Relaxed structures: Pd5InP

The amount of As in Pd5InP was varied, by putting it in place of one P atom in cells of 42 and 28 atoms. In each cell the atoms and the lattice relaxed.

Pd5InP (P4/mmm), relaxed in r2SCAN (VASP):
{"group": "P4/mmm", "cell": {"a": 3.954, "c": 6.968}, "sites": [["In", "1c", 0.5, 0.5, 0], ["P", "1b", 0, 0, 0.5], ["Pd", "1a", 0, 0, 0], ["Pd", "4i", 0, 0.5, 0.2989]]}

Pd5InP (P4/mmm), relaxed in PBEsol (VASP):
{"group": "P4/mmm", "cell": {"a": 3.925, "c": 6.903}, "sites": [["In", "1c", 0.5, 0.5, 0], ["P", "1b", 0, 0, 0.5], ["Pd", "1a", 0, 0, 0], ["Pd", "4i", 0, 0.5, 0.2987]]}

As substituting for P in Pd5InP (P4/mmm), 16.7% As, relaxed in r2SCAN (VASP):
{"group": "C2/m", "cell": {"a": 11.223, "b": 13.946, "c": 8.867, "beta": 108.42}, "sites": [["As", "2a", 0, 0, 0], ["In", "4e", 0.25, 0.25, 0], ["In", "8j", 0.0833, 0.2503, 0.3335], ["P", "2b", 0, 0.5, 0], ["P", "4i", 0.166, 0.5, 0.6659], ["P", "4i", 0.1671, 0, 0.6665], ["Pd", "4g", 0, 0.2496, 0], ["Pd", "4h", 0, 0.1005, 0.5], ["Pd", "4h", 0, 0.3995, 0.5], ["Pd", "8j", 0.0826, 0.3994, 0.833], ["Pd", "8j", 0.0852, 0.1031, 0.8303], ["Pd", "8j", 0.1659, 0.3993, 0.1662], ["Pd", "8j", 0.1662, 0.25, 0.6648], ["Pd", "8j", 0.1702, 0.103, 0.1705], ["Pd", "8j", 0.2495, 0.3995, 0.4987]]}

As substituting for P in Pd5InP (P4/mmm), 16.7% As, relaxed in PBEsol (VASP):
{"group": "C2/m", "cell": {"a": 11.135, "b": 13.824, "c": 8.798, "beta": 108.42}, "sites": [["As", "2a", 0, 0, 0], ["In", "4e", 0.25, 0.25, 0], ["In", "8j", 0.0833, 0.2503, 0.3334], ["P", "2b", 0, 0.5, 0], ["P", "4i", 0.166, 0.5, 0.666], ["P", "4i", 0.1671, 0, 0.6666], ["Pd", "4g", 0, 0.2497, 0], ["Pd", "4h", 0, 0.1005, 0.5], ["Pd", "4h", 0, 0.3994, 0.5], ["Pd", "8j", 0.0826, 0.3993, 0.833], ["Pd", "8j", 0.0852, 0.1032, 0.8303], ["Pd", "8j", 0.166, 0.3993, 0.1662], ["Pd", "8j", 0.1662, 0.25, 0.6647], ["Pd", "8j", 0.1701, 0.1031, 0.1705], ["Pd", "8j", 0.2495, 0.3995, 0.4987]]}

As substituting for P in Pd5InP (P4/mmm), 25% As, relaxed in r2SCAN (VASP):
{"group": "I4/mmm", "cell": {"a": 7.944, "c": 13.958}, "sites": [["As", "2a", 0, 0, 0], ["In", "8f", 0.25, 0.25, 0.25], ["P", "2b", 0, 0, 0.5], ["P", "4c", 0, 0.5, 0], ["Pd", "4d", 0, 0.5, 0.25], ["Pd", "4e", 0, 0, 0.2496], ["Pd", "16n", 0, 0.2488, 0.3995], ["Pd", "16n", 0, 0.255, 0.1029]]}

As substituting for P in Pd5InP (P4/mmm), 25% As, relaxed in PBEsol (VASP):
{"group": "I4/mmm", "cell": {"a": 7.884, "c": 13.832}, "sites": [["As", "2a", 0, 0, 0], ["In", "8f", 0.25, 0.25, 0.25], ["P", "2b", 0, 0, 0.5], ["P", "4c", 0, 0.5, 0], ["Pd", "4d", 0, 0.5, 0.25], ["Pd", "4e", 0, 0, 0.2496], ["Pd", "16n", 0, 0.2489, 0.3994], ["Pd", "16n", 0, 0.255, 0.103]]}
